Relaxed structures: NiPt5Fe2

In NiPt5Fe2, every Ni atom was replaced by Mn, Co or Pd. Each began in the structure of NiPt5Fe2, and the atoms and the lattice relaxed within its symmetry.

NiPt5Fe2 (I4/mmm), spin-polarized, relaxed in BEEF-vdW (VASP):
{"group": "I4/mmm", "cell": {"a": 5.529, "c": 7.663}, "sites": [["Fe", "4c", 0, 0.5, 0], ["Ni", "2b", 0, 0, 0.5], ["Pt", "2a", 0, 0, 0], ["Pt", "8f", 0.25, 0.25, 0.25]]}

NiPt5Fe2 (I4/mmm), spin-polarized, relaxed in HSEsol (our DFT code):
{"group": "I4/mmm", "cell": {"a": 5.459, "c": 7.486}, "sites": [["Fe", "4c", 0, 0.5, 0], ["Ni", "2b", 0, 0, 0.5], ["Pt", "2a", 0, 0, 0], ["Pt", "8f", 0.25, 0.25, 0.25]]}

MnPt5Fe2 (I4/mmm), spin-polarized, not the ground state, relaxed in PBEsol (our DFT code):
{"group": "I4/mmm", "cell": {"a": 5.45, "c": 7.583}, "sites": [["Fe", "4c", 0, 0.5, 0], ["Mn", "2b", 0, 0, 0.5], ["Pt", "2a", 0, 0, 0], ["Pt", "8f", 0.25, 0.25, 0.25]]}

MnPt5Fe2 (I4/mmm), spin-polarized, not the ground state, relaxed in BEEF-vdW (VASP):
{"group": "I4/mmm", "cell": {"a": 5.575, "c": 7.722}, "sites": [["Fe", "4c", 0, 0.5, 0], ["Mn", "2b", 0, 0, 0.5], ["Pt", "2a", 0, 0, 0], ["Pt", "8f", 0.25, 0.25, 0.25]]}

MnPt5Fe2 (I4/mmm), spin-polarized, not the ground state, relaxed in HSEsol (our DFT code):
{"group": "I4/mmm", "cell": {"a": 5.5, "c": 7.638}, "sites": [["Fe", "4c", 0, 0.5, 0], ["Mn", "2b", 0, 0, 0.5], ["Pt", "2a", 0, 0, 0], ["Pt", "8f", 0.25, 0.25, 0.25]]}

CoPt5Fe2 (I4/mmm), spin-polarized, unstable to distortion according to a learned potential, relaxed in PBEsol (our DFT code):
{"group": "I4/mmm", "cell": {"a": 5.394, "c": 7.601}, "sites": [["Co", "2b", 0, 0, 0.5], ["Fe", "4c", 0, 0.5, 0], ["Pt", "2a", 0, 0, 0], ["Pt", "8f", 0.25, 0.25, 0.25]]}

CoPt5Fe2 (I4/mmm), spin-polarized, unstable to distortion according to a learned potential, relaxed in BEEF-vdW (VASP):
{"group": "I4/mmm", "cell": {"a": 5.501, "c": 7.734}, "sites": [["Co", "2b", 0, 0, 0.5], ["Fe", "4c", 0, 0.5, 0], ["Pt", "2a", 0, 0, 0], ["Pt", "8f", 0.25, 0.25, 0.25]]}

CoPt5Fe2 (I4/mmm), spin-polarized, unstable to distortion according to a learned potential, relaxed in HSEsol (our DFT code):
{"group": "I4/mmm", "cell": {"a": 5.459, "c": 7.535}, "sites": [["Co", "2b", 0, 0, 0.5], ["Fe", "4c", 0, 0.5, 0], ["Pt", "2a", 0, 0, 0], ["Pt", "8f", 0.25, 0.25, 0.25]]}

PdPt5Fe2 (I4/mmm), spin-polarized, not the ground state, relaxed in BEEF-vdW (VASP):
{"group": "I4/mmm", "cell": {"a": 5.557, "c": 7.854}, "sites": [["Fe", "4c", 0, 0.5, 0], ["Pd", "2b", 0, 0, 0.5], ["Pt", "2a", 0, 0, 0], ["Pt", "8f", 0.25, 0.25, 0.25]]}

PdPt5Fe2 (I4/mmm), spin-polarized, not the ground state, relaxed in r2SCAN+rVV10 (our DFT code):
{"group": "I4/mmm", "cell": {"a": 5.476, "c": 7.726}, "sites": [["Fe", "4c", 0, 0.5, 0], ["Pd", "2b", 0, 0, 0.5], ["Pt", "2a", 0, 0, 0], ["Pt", "8f", 0.25, 0.25, 0.25]]}

PdPt5Fe2 (I4/mmm), spin-polarized, not the ground state, relaxed in HSE06 (our DFT code):
{"group": "I4/mmm", "cell": {"a": 5.512, "c": 7.728}, "sites": [["Fe", "4c", 0, 0.5, 0], ["Pd", "2b", 0, 0, 0.5], ["Pt", "2a", 0, 0, 0], ["Pt", "8f", 0.25, 0.25, 0.25]]}

PdPt5Fe2 (I4/mmm), spin-polarized, not the ground state, relaxed in HSEsol (our DFT code):
{"group": "I4/mmm", "cell": {"a": 5.465, "c": 7.67}, "sites": [["Fe", "4c", 0, 0.5, 0], ["Pd", "2b", 0, 0, 0.5], ["Pt", "2a", 0, 0, 0], ["Pt", "8f", 0.25, 0.25, 0.25]]}
